Ta2Sn3Te10 (P-3m1)

Ta2Sn3Te10 was modelled from Ta2Sn3Se10 (P-3m1; itself made from SnSe2 by substitution) by replacing Se by Te.

VASP relaxed the cell in r2SCAN+D3(BJ), with PBE PAW potentials (Sn_d, Te, Ta_pv), a 450 eV cutoff, Gaussian smearing of 0.1 eV. That geometry also served for the hybrid HSE06+D3(BJ) (VASP) and vdW-DF3-opt1 (Quantum ESPRESSO). A copy was also relaxed with rev-vdW-DF2 (VASP).

Computing times, on virtual CPUs of a shared Intel Xeon server
Method | k-points | One run
r2SCAN+D3(BJ) (VASP) | 9×9×1 | not given
r2SCAN+D3(BJ) (GPAW) | 9×9×1 | 22 min on 8 CPUs
rev-vdW-DF2 (VASP) | 9×9×1 | not given
vdW-DF3-opt1 (Quantum ESPRESSO) | 9×9×1 | not given
r2SCAN+rVV10 (VASP) | 9×9×1 | not given
HSE06+D3(BJ) (VASP) | 8×8×1 | not given
One run is the wall time to compute the 15-atom cell from scratch, at fixed geometry with those k-points, plus any analysis of its bands, orbitals and charges, which differs between methods. HSE06+D3(BJ) (VASP) takes its exact exchange from every second k-point along each axis.

HSE06+D3(BJ) tends to make a metal's bands too wide and its moments too large, so a GGA is often nearer to measurement. vdW-DF3-opt1 is a nonlocal van der Waals functional of the third generation, whose exchange and kernel were fitted together to molecular dimers. The density of states is a broadened average over interpolated bands, and can be 20% or more from the value at the Fermi level itself.

Property | Method and value
Formation energy (eV/atom) | r2SCAN+D3(BJ) gives −0.188, rev-vdW-DF2 gives −0.125
Volume per atom (Å³) | r2SCAN+D3(BJ) gives 30.49, rev-vdW-DF2 gives 29.89
Density of states within 0.4 eV of E_F (states/eV per atom) | r2SCAN+D3(BJ) gives 0.49, HSE06+D3(BJ) gives 0.35, rev-vdW-DF2 gives 0.65, vdW-DF3-opt1 gives 0.58

It has no band gap in r2SCAN+D3(BJ), and the states at the Fermi level are mainly Ta d and Te p. It has none in HSE06+D3(BJ) either.

The crystal is trigonal (P-3m1). Its primitive cell in fractional coordinates:
a, b, c = 3.96, 3.96, 33.67 Å; α, β, γ = 90°, 90°, 120°
Te 0.6667 0.3333 0.0483
Te 0.3333 0.6667 0.9517
Te 0.6667 0.3333 0.2512
Te 0.3333 0.6667 0.1557
Te 0.6667 0.3333 0.4466
Te 0.3333 0.6667 0.3514
Te 0.6667 0.3333 0.6486
Te 0.3333 0.6667 0.5534
Te 0.6667 0.3333 0.8443
Te 0.3333 0.6667 0.7488
Sn 0 0 0.898
Sn 0 0 0.102
Sn 0 0 0.5
Ta 0 0 0.3013
Ta 0 0 0.6987